Computed properties of LaRuSn (P4/nmm)

LaRuSn was modelled from LaRuGe (P4/nmm) by replacing Ge by Sn.

Method
Structure relaxed by r2SCAN in our DFT code. Relaxed separately: the hybrid HSE06 (our DFT code), PBEsol (our DFT code) and the machine-learned potential PET-MAD-S 1.6.

Computing times, on virtual CPUs of a shared AMD EPYC server
Method | k-points | One run
r2SCAN (our DFT code) | 9×9×6 | 55 s on 1 CPU
r2SCAN (VASP) | 9×9×6 | not given
PBEsol (our DFT code) | 9×9×6 | 30 s on 1 CPU
MS0 (VASP) | 9×9×6 | not given
r2SCAN+rVV10 (our DFT code) | 9×9×6 | 30 s on 1 CPU
HSE06 (our DFT code) | 7×7×5 | 62 s on 4 CPUs
PET-MAD-S 1.6 | n/a | under 1 s on 1 CPU
PBEsol+DMFT (w2dynamics) | 8×8×6 | not given
One run is the wall time to compute the 6-atom cell from scratch, at fixed geometry with those k-points, plus any analysis of its bands, orbitals and charges, which differs between methods. DMFT's k-points and times are for primitive cells, which can have fewer atoms, and one run covers its bands and all the iterations of its loop.

HSE06 tends to make a metal's bands too wide and its moments too large, so a GGA is often nearer to measurement. The density of states is a broadened average over interpolated bands, and can be 20% or more from the value at the Fermi level itself.

Properties
Formation energy (eV/atom): r2SCAN gives −0.600, HSE06 gives −0.675, PBEsol gives −0.529, PET-MAD-S 1.6 gives −0.614
Volume per atom (Å³): r2SCAN gives 25.32, HSE06 gives 25.13, PBEsol gives 24.37, PET-MAD-S 1.6 gives 25.15
Bulk modulus (GPa): HSE06 gives 72, PBEsol gives 74, PET-MAD-S 1.6 gives 61
Density of states at E_F (states/eV per atom): r2SCAN gives 0.95, HSE06 gives 0.82, PBEsol gives 0.97
Shear modulus (GPa): HSE06 gives 34, PBEsol gives 27, PET-MAD-S 1.6 gives 29
Highest phonon at Γ (cm⁻¹): HSE06 gives 209, PBEsol gives 207, PET-MAD-S 1.6 gives 197

It has no band gap in r2SCAN, and the states at the Fermi level are mainly La d and Ru d. It has none in HSE06 either. Dynamical mean-field theory (PBEsol+DMFT in w2dynamics; U = 4.7 eV and J = 0.62 eV on Ru d; no 4f states) describes the paramagnet at 600 K. Such results depend on U and J. The paramagnet is a Fermi liquid. It has a mass enhancement of 1.1 and no large unscreened d moment.

Stability
At 0 K, PBEsol finds no imaginary vibration at the zone centre.

Structure
The crystal is tetragonal (P4/nmm). Its primitive cell in POSCAR format:
LaRuSn
1.0
4.6084 0 0
0 4.6084 0
0 0 7.1539
Sn Ru La
2 2 2
Direct
0.5 0 0.8008
0 0.5 0.1992
0 0 0
0.5 0.5 0
0.5 0 0.2925
0 0.5 0.7075